La4AuAg2Ga (R-3m)

The starting structure is a calculated one from the Alexandria database (agm004798604).

Our DFT code relaxed the cell in r2SCAN, with our DFT code's soft PAW datasets, plane waves to 500 eV, Gaussian smearing of 0.1 eV. That geometry also served for the hybrid HSE06 (our DFT code). A copy was also relaxed with PBEsol (our DFT code) and the machine-learned potential PET-OMAD-S.

Computing times, on virtual CPUs of a shared AMD EPYC server
Method | k-points | One run
r2SCAN (our DFT code) | 9×9×9 | 2.2 min on 1 CPU
r2SCAN (VASP) | 9×9×9 | not given
PBEsol (our DFT code) | 9×9×9 | 78 s on 1 CPU
mTASK (VASP) | 9×9×9 | not given
HSE06 (our DFT code) | 9×9×9 | 64 s on 16 CPUs
PET-OMAD-S | n/a | under 1 s on 1 CPU
One run is the wall time to compute the 8-atom cell from scratch, at fixed geometry with those k-points, plus any analysis of its bands, orbitals and charges, which differs between methods.

HSE06 tends to make a metal's bands too wide and its moments too large, so a GGA is often nearer to measurement. The density of states is a broadened average over interpolated bands, and can be 20% or more from the value at the Fermi level itself.

The crystal is trigonal (R-3m). Its primitive cell in extended XYZ format, in Å:
8
Lattice="-5.3569 0 0 2.6784 -4.6392 0 2.6784 1.5464 8.7825" pbc="T T T"
Ga 2.678 -1.546 4.391
Ag 0 0 6.47
Ag 0 -3.093 2.312
La 0 0 3.246
La 0 -3.093 5.537
La -2.678 -1.546 1.077
La 2.678 -1.546 7.706
Au 0 0 0

At 0 K, PBEsol finds no imaginary vibration at the zone centre, though PET-OMAD-S finds it unstable, with imaginary vibration in a supercell of 32 atoms (down to 29i cm⁻¹).

Formation energy (eV/atom): r2SCAN gives −0.512, PBEsol gives −0.447, PET-OMAD-S gives −0.560
Volume per atom (Å³): r2SCAN gives 27.28, PBEsol gives 26.01, PET-OMAD-S gives 26.15
Bulk modulus (GPa): PBEsol gives 62, PET-OMAD-S gives 59
Density of states at E_F (states/eV per atom): r2SCAN gives 0.81, HSE06 gives 0.66, PBEsol gives 0.94
Shear modulus (GPa): PBEsol gives 16, PET-OMAD-S gives 8
Debye temperature from elasticity (K): PBEsol gives 159, PET-OMAD-S gives 109
Highest phonon at Γ (cm⁻¹): PBEsol gives 124, PET-OMAD-S gives 115

It has no band gap in r2SCAN. It has none in HSE06 either.